Relaxed structures: ZnGa2O4

The amount of Se in ZnGa2O4 was varied, by putting it in place of one Zn atom in cells of 56 and 28 atoms. In each cell the atoms and the lattice relaxed.

Se substituting for Zn in ZnGa2O4 (Fd-3m), 12.5% Se, relaxed in HSE06:
{"group": "R3m", "cell": {"a": 11.839, "c": 14.569}, "sites": [["Ga", "3a", 0, 0, 0.8726], ["Ga", "9b", 0.0818, 0.1636, 0.0392], ["Ga", "9b", 0.1652, 0.0826, 0.7064], ["Ga", "9b", 0.1671, 0.3342, 0.2072], ["Ga", "18c", 0.0772, 0.4102, 0.0444], ["O", "3a", 0, 0, 0.0986], ["O", "3a", 0, 0, 0.6339], ["O", "9b", 0.0755, 0.151, 0.785], ["O", "9b", 0.0959, 0.1918, 0.2982], ["O", "9b", 0.1527, 0.0764, 0.9565], ["O", "9b", 0.1668, 0.3335, 0.9714], ["O", "9b", 0.1674, 0.3347, 0.446], ["O", "9b", 0.1866, 0.0933, 0.4547], ["O", "18c", 0.0146, 0.2559, 0.1214], ["O", "18c", 0.0913, 0.4089, 0.2952], ["Se", "3a", 0, 0, 0.2916], ["Zn", "3a", 0, 0, 0.4939], ["Zn", "9b", 0.0006, 0.5003, 0.2487], ["Zn", "9b", 0.0008, 0.5004, 0.5013]]}

Se substituting for Zn in ZnGa2O4 (Fd-3m), 12.5% Se, relaxed in PBEsol:
{"group": "R3m", "cell": {"a": 11.849, "c": 14.571}, "sites": [["Ga", "3a", 0, 0, 0.8727], ["Ga", "9b", 0.0818, 0.1636, 0.0393], ["Ga", "9b", 0.1651, 0.0825, 0.7063], ["Ga", "9b", 0.1673, 0.3346, 0.207], ["Ga", "18c", 0.0769, 0.4099, 0.0444], ["O", "3a", 0, 0, 0.1001], ["O", "3a", 0, 0, 0.633], ["O", "9b", 0.0758, 0.1516, 0.7853], ["O", "9b", 0.0963, 0.1926, 0.2981], ["O", "9b", 0.1534, 0.0767, 0.9566], ["O", "9b", 0.1668, 0.3336, 0.9709], ["O", "9b", 0.1675, 0.335, 0.4466], ["O", "9b", 0.1859, 0.0929, 0.4546], ["O", "18c", 0.0137, 0.2552, 0.1217], ["O", "18c", 0.091, 0.4095, 0.2949], ["Se", "3a", 0, 0, 0.2915], ["Zn", "3a", 0, 0, 0.4932], ["Zn", "9b", 0.0004, 0.5002, 0.2487], ["Zn", "9b", 0.0012, 0.5006, 0.5013]]}

Se substituting for Zn in ZnGa2O4 (Fd-3m), 12.5% Se, relaxed in r2SCAN:
{"group": "R3m", "cell": {"a": 11.832, "c": 14.558}, "sites": [["Ga", "3a", 0, 0, 0.8726], ["Ga", "9b", 0.0818, 0.1637, 0.0392], ["Ga", "9b", 0.1651, 0.0826, 0.7064], ["Ga", "9b", 0.1673, 0.3345, 0.2071], ["Ga", "18c", 0.077, 0.41, 0.0444], ["O", "3a", 0, 0, 0.0989], ["O", "3a", 0, 0, 0.6335], ["O", "9b", 0.0757, 0.1513, 0.7851], ["O", "9b", 0.0964, 0.1929, 0.2981], ["O", "9b", 0.1531, 0.0765, 0.9564], ["O", "9b", 0.1668, 0.3337, 0.9712], ["O", "9b", 0.1675, 0.3349, 0.4464], ["O", "9b", 0.1862, 0.0931, 0.4547], ["O", "18c", 0.0142, 0.2555, 0.1215], ["O", "18c", 0.0912, 0.4094, 0.2951], ["Se", "3a", 0, 0, 0.2912], ["Zn", "3a", 0, 0, 0.4939], ["Zn", "9b", 0.0006, 0.5003, 0.2487], ["Zn", "9b", 0.001, 0.5005, 0.5014]]}

Se substituting for Zn in ZnGa2O4 (Fd-3m), 12.5% Se, relaxed in r2SCAN+D3(BJ):
{"group": "R3m", "cell": {"a": 11.8, "c": 14.515}, "sites": [["Ga", "3a", 0, 0, 0.8727], ["Ga", "9b", 0.0818, 0.1636, 0.0393], ["Ga", "9b", 0.1651, 0.0826, 0.7064], ["Ga", "9b", 0.1673, 0.3346, 0.2071], ["Ga", "18c", 0.077, 0.4101, 0.0444], ["O", "3a", 0, 0, 0.0992], ["O", "3a", 0, 0, 0.6333], ["O", "9b", 0.0757, 0.1515, 0.7852], ["O", "9b", 0.0965, 0.1929, 0.298], ["O", "9b", 0.1532, 0.0766, 0.9565], ["O", "9b", 0.1669, 0.3337, 0.9711], ["O", "9b", 0.1675, 0.3349, 0.4465], ["O", "9b", 0.1861, 0.093, 0.4547], ["O", "18c", 0.014, 0.2554, 0.1216], ["O", "18c", 0.0911, 0.4095, 0.295], ["Se", "3a", 0, 0, 0.2913], ["Zn", "3a", 0, 0, 0.4938], ["Zn", "9b", 0.0006, 0.5003, 0.2487], ["Zn", "9b", 0.0011, 0.5005, 0.5014]]}

Se substituting for Zn in ZnGa2O4 (Fd-3m), 25% Se, relaxed in HSE06:
28
Lattice="-4.2127 0.0443 4.2127 -4.2238 0 -4.2238 0.0457 -8.428 -0.0457" pbc="T T T"
O -3.366 -0.889 -3.322
Se -2.446 -1.757 -1.779
O -3.007 -7.251 -1.218
Ga -3.116 -5.292 -1.109
O -5.423 -1.144 -1.143
O -5.111 -5.19 -1.042
O -3.229 -3.309 -0.995
Ga -5.326 -3.193 -1.04
O -0.903 -0.889 -0.859
Zn -0.025 -4.207 0.024
Zn -4.194 -0.024 -0.03
O -5.043 -3.379 0.819
O -0.92 -7.439 0.919
O -3.182 -5.19 0.886
Ga -7.352 -7.265 0.982
Ga -5.208 -5.264 0.983
O -5.334 -7.255 1.109
O -7.234 -5.323 1.096
Ga -3.185 -3.193 1.102
Ga -1.12 -0.989 1.119
O -1.178 -3.028 1.177
O -3.081 -1.144 1.198
Zn -2.065 -6.302 2.064
O -5.32 -5.323 3.01
Ga -5.207 -7.265 3.127
O -3.076 -3.047 3.075
O -3.224 -7.428 3.223
Ga -3.158 -1.026 3.157

Se substituting for Zn in ZnGa2O4 (Fd-3m), 25% Se, relaxed in PBEsol:
28
Lattice="-4.2149 0.0371 4.2149 -4.2231 0 -4.2231 0.0384 -8.4454 -0.0384" pbc="T T T"
O -3.359 -0.886 -3.325
Se -2.446 -1.758 -1.778
O -3.015 -7.271 -1.209
Ga -3.124 -5.308 -1.1
O -5.416 -1.149 -1.135
O -5.126 -5.212 -1.038
O -3.245 -3.332 -0.979
Ga -5.328 -3.206 -1.032
O -0.899 -0.886 -0.865
Zn -0.028 -4.216 0.027
Zn -4.187 -0.028 -0.037
O -5.066 -3.383 0.842
O -0.931 -7.453 0.93
O -3.186 -5.212 0.902
Ga -7.358 -7.283 0.988
Ga -5.214 -5.281 0.99
O -5.334 -7.283 1.11
O -7.247 -5.335 1.098
Ga -3.192 -3.206 1.104
Ga -1.122 -0.992 1.121
O -1.174 -3.038 1.173
O -3.089 -1.149 1.192
Zn -2.071 -6.319 2.07
O -5.322 -5.335 3.023
Ga -5.212 -7.283 3.134
O -3.085 -3.06 3.084
O -3.225 -7.446 3.224
Ga -3.154 -1.033 3.153

Se substituting for Zn in ZnGa2O4 (Fd-3m), 25% Se, relaxed in r2SCAN:
28
Lattice="-4.2103 0.0418 4.2103 -4.2194 0 -4.2194 0.0431 -8.4333 -0.0431" pbc="T T T"
O -3.361 -0.882 -3.324
Se -2.441 -1.76 -1.779
O -3.008 -7.257 -1.212
Ga -3.116 -5.3 -1.104
O -5.415 -1.145 -1.137
O -5.113 -5.2 -1.04
O -3.235 -3.327 -0.985
Ga -5.322 -3.199 -1.036
O -0.896 -0.882 -0.86
Zn -0.027 -4.21 0.026
Zn -4.191 -0.022 -0.03
O -5.047 -3.384 0.826
O -0.924 -7.442 0.923
O -3.18 -5.2 0.893
Ga -7.348 -7.269 0.984
Ga -5.205 -5.271 0.985
O -5.329 -7.265 1.109
O -7.233 -5.326 1.095
Ga -3.185 -3.199 1.101
Ga -1.12 -0.988 1.12
O -1.174 -3.029 1.173
O -3.083 -1.145 1.195
Zn -2.066 -6.308 2.065
O -5.315 -5.326 3.013
Ga -5.204 -7.269 3.128
O -3.077 -3.052 3.077
O -3.221 -7.431 3.22
Ga -3.153 -1.028 3.152

Se substituting for Zn in ZnGa2O4 (Fd-3m), 25% Se, relaxed in r2SCAN+D3(BJ):
28
Lattice="-4.1977 0.0402 4.1977 -4.2083 0 -4.2083 0.0415 -8.41 -0.0415" pbc="T T T"
O -3.35 -0.881 -3.316
Se -2.434 -1.754 -1.775
O -3.002 -7.239 -1.207
Ga -3.109 -5.286 -1.1
O -5.399 -1.142 -1.134
O -5.101 -5.187 -1.037
O -3.227 -3.319 -0.982
Ga -5.307 -3.19 -1.032
O -0.893 -0.881 -0.859
Zn -0.028 -4.198 0.027
Zn -4.179 -0.022 -0.03
O -5.037 -3.372 0.828
O -0.923 -7.421 0.922
O -3.172 -5.187 0.892
Ga -7.328 -7.251 0.981
Ga -5.192 -5.257 0.983
O -5.314 -7.248 1.105
O -7.214 -5.312 1.091
Ga -3.177 -3.19 1.098
Ga -1.117 -0.986 1.116
O -1.17 -3.022 1.169
O -3.075 -1.142 1.189
Zn -2.061 -6.291 2.06
O -5.3 -5.312 3.005
Ga -5.19 -7.251 3.119
O -3.07 -3.045 3.069
Ga -3.143 -1.027 3.142
O -3.211 -7.411 3.21
